Relaxed structures: CdHgSe2

In CdHgSe2, every Cd atom was replaced by Mg or Pb. Each began in the structure of CdHgSe2, and the atoms and the lattice relaxed within its symmetry.

MgHgSe2 (P-4m2), relaxed in PBE (VASP):
{"group": "P-4m2", "cell": {"a": 4.36, "c": 6.05}, "sites": [["Hg", "1a", 0, 0, 0], ["Mg", "1c", 0.5, 0.5, 0.5], ["Se", "2g", 0, 0.5, 0.2656]]}

PbHgSe2 (P-4m2), unstable to distortion according to a learned potential, relaxed in PBE (VASP):
{"group": "P-4m2", "cell": {"a": 4.641, "c": 6.64}, "sites": [["Hg", "1a", 0, 0, 0], ["Pb", "1c", 0.5, 0.5, 0.5], ["Se", "2g", 0, 0.5, 0.2197]]}

MgHgSe2 (P-4m2), held on the lattice of CdHgSe2, relaxed in PBE (VASP):
{"group": "P-4m2", "cell": {"a": 4.415, "c": 6.223}, "sites": [["Hg", "1a", 0, 0, 0], ["Mg", "1c", 0.5, 0.5, 0.5], ["Se", "2g", 0, 0.5, 0.2646]]}
